Relaxed structures: Y2ZrN3

In Y2ZrN3, every N atom was replaced by C, O or P. Each began in the structure of Y2ZrN3, and the atoms and the lattice relaxed within its symmetry.

Y2ZrN3 (P-3m1), relaxed in PBEsol (Quantum ESPRESSO):
{"group": "P-3m1", "cell": {"a": 3.339, "c": 8.258}, "sites": [["N", "1b", 0, 0, 0.5], ["N", "2d", "1/3", "2/3", 0.8488], ["Y", "2d", "1/3", "2/3", 0.3305], ["Zr", "1a", 0, 0, 0]]}

Y2ZrN3 (P-3m1), relaxed in mBEEF (VASP):
{"group": "P-3m1", "cell": {"a": 3.363, "c": 8.312}, "sites": [["N", "1b", 0, 0, 0.5], ["N", "2d", "1/3", "2/3", 0.8486], ["Y", "2d", "1/3", "2/3", 0.3302], ["Zr", "1a", 0, 0, 0]]}

Y2ZrC3 (P-3m1), relaxed in PBEsol (Quantum ESPRESSO):
{"group": "P-3m1", "cell": {"a": 3.446, "c": 8.572}, "sites": [["C", "1b", 0, 0, 0.5], ["C", "2d", "1/3", "2/3", 0.8531], ["Y", "2d", "1/3", "2/3", 0.3275], ["Zr", "1a", 0, 0, 0]]}

Y2ZrC3 (P-3m1), relaxed in mBEEF (VASP):
{"group": "P-3m1", "cell": {"a": 3.483, "c": 8.649}, "sites": [["C", "1b", 0, 0, 0.5], ["C", "2d", "1/3", "2/3", 0.8544], ["Y", "2d", "1/3", "2/3", 0.3282], ["Zr", "1a", 0, 0, 0]]}

Y2ZrO3 (P-3m1), unstable to distortion according to a learned potential, relaxed in PBEsol (Quantum ESPRESSO):
{"group": "P-3m1", "cell": {"a": 3.327, "c": 8.017}, "sites": [["O", "1b", 0, 0, 0.5], ["O", "2d", "1/3", "2/3", 0.8421], ["Y", "2d", "1/3", "2/3", 0.3249], ["Zr", "1a", 0, 0, 0]]}

Y2ZrO3 (P-3m1), unstable to distortion according to a learned potential, relaxed in mBEEF (VASP):
{"group": "P-3m1", "cell": {"a": 3.368, "c": 8.07}, "sites": [["O", "1b", 0, 0, 0.5], ["O", "2d", "1/3", "2/3", 0.8386], ["Y", "2d", "1/3", "2/3", 0.3203], ["Zr", "1a", 0, 0, 0]]}

Y2ZrP3 (P-3m1), relaxed in PBEsol (Quantum ESPRESSO):
{"group": "P-3m1", "cell": {"a": 3.853, "c": 9.518}, "sites": [["P", "1b", 0, 0, 0.5], ["P", "2d", "1/3", "2/3", 0.846], ["Y", "2d", "1/3", "2/3", 0.3278], ["Zr", "1a", 0, 0, 0]]}

Y2ZrP3 (P-3m1), relaxed in mBEEF (VASP):
{"group": "P-3m1", "cell": {"a": 3.901, "c": 9.637}, "sites": [["P", "1b", 0, 0, 0.5], ["P", "2d", "1/3", "2/3", 0.8469], ["Y", "2d", "1/3", "2/3", 0.3279], ["Zr", "1a", 0, 0, 0]]}

Y2ZrC3 (P-3m1), held on the lattice of Y2ZrN3, relaxed in r2SCAN (VASP):
{"group": "P-3m1", "cell": {"a": 3.367, "c": 8.323}, "sites": [["C", "1b", 0, 0, 0.5], ["C", "2d", "1/3", "2/3", 0.8517], ["Y", "2d", "1/3", "2/3", 0.3284], ["Zr", "1a", 0, 0, 0]]}

Y2ZrC3 (P-3m1), held on the lattice of Y2ZrN3, relaxed in PBEsol (Quantum ESPRESSO):
{"group": "P-3m1", "cell": {"a": 3.339, "c": 8.258}, "sites": [["C", "1b", 0, 0, 0.5], ["C", "2d", "1/3", "2/3", 0.8511], ["Y", "2d", "1/3", "2/3", 0.3278], ["Zr", "1a", 0, 0, 0]]}

Y2ZrC3 (P-3m1), held on the lattice of Y2ZrN3, relaxed in mBEEF (VASP):
{"group": "P-3m1", "cell": {"a": 3.363, "c": 8.312}, "sites": [["C", "1b", 0, 0, 0.5], ["C", "2d", "1/3", "2/3", 0.8523], ["Y", "2d", "1/3", "2/3", 0.3283], ["Zr", "1a", 0, 0, 0]]}
